Relaxed structures: SrMgAu2Sn

In SrMgAu2Sn, every Sr atom was replaced by Ca or Ba. Each began in the structure of SrMgAu2Sn, and the atoms and the lattice relaxed within its symmetry.

SrMgAu2Sn (I-4m2), relaxed in r2SCAN (our DFT code):
{"group": "I-4m2", "cell": {"a": 4.482, "c": 12.03}, "sites": [["Au", "4e", 0, 0, 0.3861], ["Mg", "2c", 0, 0.5, 0.25], ["Sn", "2d", 0, 0.5, 0.75], ["Sr", "2a", 0, 0, 0]]}

SrMgAu2Sn (I-4m2), relaxed in PBEsol (our DFT code):
{"group": "I-4m2", "cell": {"a": 4.439, "c": 12.012}, "sites": [["Au", "4e", 0, 0, 0.3872], ["Mg", "2c", 0, 0.5, 0.25], ["Sn", "2d", 0, 0.5, 0.75], ["Sr", "2a", 0, 0, 0]]}

SrMgAu2Sn (I-4m2), relaxed in optB86b-vdW (VASP):
{"group": "I-4m2", "cell": {"a": 4.438, "c": 12.231}, "sites": [["Au", "4e", 0, 0, 0.3881], ["Mg", "2c", 0, 0.5, 0.25], ["Sn", "2d", 0, 0.5, 0.75], ["Sr", "2a", 0, 0, 0]]}

SrMgAu2Sn (I-4m2), relaxed in OFR2 (VASP):
{"group": "I-4m2", "cell": {"a": 4.441, "c": 11.97}, "sites": [["Au", "4e", 0, 0, 0.3866], ["Mg", "2c", 0, 0.5, 0.25], ["Sn", "2d", 0, 0.5, 0.75], ["Sr", "2a", 0, 0, 0]]}

SrMgAu2Sn (I-4m2), relaxed in HISS (our DFT code):
{"group": "I-4m2", "cell": {"a": 4.531, "c": 11.872}, "sites": [["Au", "4e", 0, 0, 0.3838], ["Mg", "2c", 0, 0.5, 0.25], ["Sn", "2d", 0, 0.5, 0.75], ["Sr", "2a", 0, 0, 0]]}

CaMgAu2Sn (I-4m2), relaxed in PBEsol (our DFT code):
{"group": "I-4m2", "cell": {"a": 4.288, "c": 12.275}, "sites": [["Au", "4e", 0, 0, 0.3915], ["Ca", "2a", 0, 0, 0], ["Mg", "2c", 0, 0.5, 0.25], ["Sn", "2d", 0, 0.5, 0.75]]}

CaMgAu2Sn (I-4m2), relaxed in optB86b-vdW (VASP):
{"group": "I-4m2", "cell": {"a": 4.276, "c": 12.52}, "sites": [["Au", "4e", 0, 0, 0.3927], ["Ca", "2a", 0, 0, 0], ["Mg", "2c", 0, 0.5, 0.25], ["Sn", "2d", 0, 0.5, 0.75]]}

CaMgAu2Sn (I-4m2), relaxed in OFR2 (VASP):
{"group": "I-4m2", "cell": {"a": 4.283, "c": 12.221}, "sites": [["Au", "4e", 0, 0, 0.3911], ["Ca", "2a", 0, 0, 0], ["Mg", "2c", 0, 0.5, 0.25], ["Sn", "2d", 0, 0.5, 0.75]]}

CaMgAu2Sn (I-4m2), relaxed in HISS (our DFT code):
{"group": "I-4m2", "cell": {"a": 4.377, "c": 12.154}, "sites": [["Au", "4e", 0, 0, 0.389], ["Ca", "2a", 0, 0, 0], ["Mg", "2c", 0, 0.5, 0.25], ["Sn", "2d", 0, 0.5, 0.75]]}

CaMgAu2Sn (I-4m2), relaxed in HSE06 (our DFT code):
{"group": "I-4m2", "cell": {"a": 4.37, "c": 12.212}, "sites": [["Au", "4e", 0, 0, 0.3897], ["Ca", "2a", 0, 0, 0], ["Mg", "2c", 0, 0.5, 0.25], ["Sn", "2d", 0, 0.5, 0.75]]}

BaMgAu2Sn (I-4m2), relaxed in PBEsol (our DFT code):
{"group": "I-4m2", "cell": {"a": 4.587, "c": 11.817}, "sites": [["Au", "4e", 0, 0, 0.3825], ["Ba", "2a", 0, 0, 0], ["Mg", "2c", 0, 0.5, 0.25], ["Sn", "2d", 0, 0.5, 0.75]]}

BaMgAu2Sn (I-4m2), relaxed in optB86b-vdW (VASP):
{"group": "I-4m2", "cell": {"a": 4.588, "c": 12.054}, "sites": [["Au", "4e", 0, 0, 0.3832], ["Ba", "2a", 0, 0, 0], ["Mg", "2c", 0, 0.5, 0.25], ["Sn", "2d", 0, 0.5, 0.75]]}

BaMgAu2Sn (I-4m2), relaxed in OFR2 (VASP):
{"group": "I-4m2", "cell": {"a": 4.58, "c": 11.838}, "sites": [["Au", "4e", 0, 0, 0.382], ["Ba", "2a", 0, 0, 0], ["Mg", "2c", 0, 0.5, 0.25], ["Sn", "2d", 0, 0.5, 0.75]]}

BaMgAu2Sn (I-4m2), relaxed in HISS (our DFT code):
{"group": "I-4m2", "cell": {"a": 4.655, "c": 11.826}, "sites": [["Au", "4e", 0, 0, 0.3796], ["Ba", "2a", 0, 0, 0], ["Mg", "2c", 0, 0.5, 0.25], ["Sn", "2d", 0, 0.5, 0.75]]}

BaMgAu2Sn (I-4m2), relaxed in HSE06 (our DFT code):
{"group": "I-4m2", "cell": {"a": 4.654, "c": 11.879}, "sites": [["Au", "4e", 0, 0, 0.3803], ["Ba", "2a", 0, 0, 0], ["Mg", "2c", 0, 0.5, 0.25], ["Sn", "2d", 0, 0.5, 0.75]]}

CaMgAu2Sn (I-4m2), held on the lattice of SrMgAu2Sn, relaxed in r2SCAN (our DFT code):
{"group": "I-4m2", "cell": {"a": 4.482, "c": 12.031}, "sites": [["Au", "4e", 0, 0, 0.3872], ["Ca", "2a", 0, 0, 0], ["Mg", "2c", 0, 0.5, 0.25], ["Sn", "2d", 0, 0.5, 0.75]]}

CaMgAu2Sn (I-4m2), held on the lattice of SrMgAu2Sn, relaxed in PBEsol (our DFT code):
{"group": "I-4m2", "cell": {"a": 4.439, "c": 12.012}, "sites": [["Au", "4e", 0, 0, 0.3882], ["Ca", "2a", 0, 0, 0], ["Mg", "2c", 0, 0.5, 0.25], ["Sn", "2d", 0, 0.5, 0.75]]}

CaMgAu2Sn (I-4m2), held on the lattice of SrMgAu2Sn, relaxed in optB86b-vdW (VASP):
{"group": "I-4m2", "cell": {"a": 4.438, "c": 12.229}, "sites": [["Au", "4e", 0, 0, 0.3892], ["Ca", "2a", 0, 0, 0], ["Mg", "2c", 0, 0.5, 0.25], ["Sn", "2d", 0, 0.5, 0.75]]}

CaMgAu2Sn (I-4m2), held on the lattice of SrMgAu2Sn, relaxed in OFR2 (VASP):
{"group": "I-4m2", "cell": {"a": 4.441, "c": 11.97}, "sites": [["Au", "4e", 0, 0, 0.3876], ["Ca", "2a", 0, 0, 0], ["Mg", "2c", 0, 0.5, 0.25], ["Sn", "2d", 0, 0.5, 0.75]]}

CaMgAu2Sn (I-4m2), held on the lattice of SrMgAu2Sn, relaxed in HISS (our DFT code):
{"group": "I-4m2", "cell": {"a": 4.531, "c": 11.873}, "sites": [["Au", "4e", 0, 0, 0.3851], ["Ca", "2a", 0, 0, 0], ["Mg", "2c", 0, 0.5, 0.25], ["Sn", "2d", 0, 0.5, 0.75]]}

CaMgAu2Sn (I-4m2), held on the lattice of SrMgAu2Sn, relaxed in HSE06 (our DFT code):
{"group": "I-4m2", "cell": {"a": 4.529, "c": 11.924}, "sites": [["Au", "4e", 0, 0, 0.3856], ["Ca", "2a", 0, 0, 0], ["Mg", "2c", 0, 0.5, 0.25], ["Sn", "2d", 0, 0.5, 0.75]]}
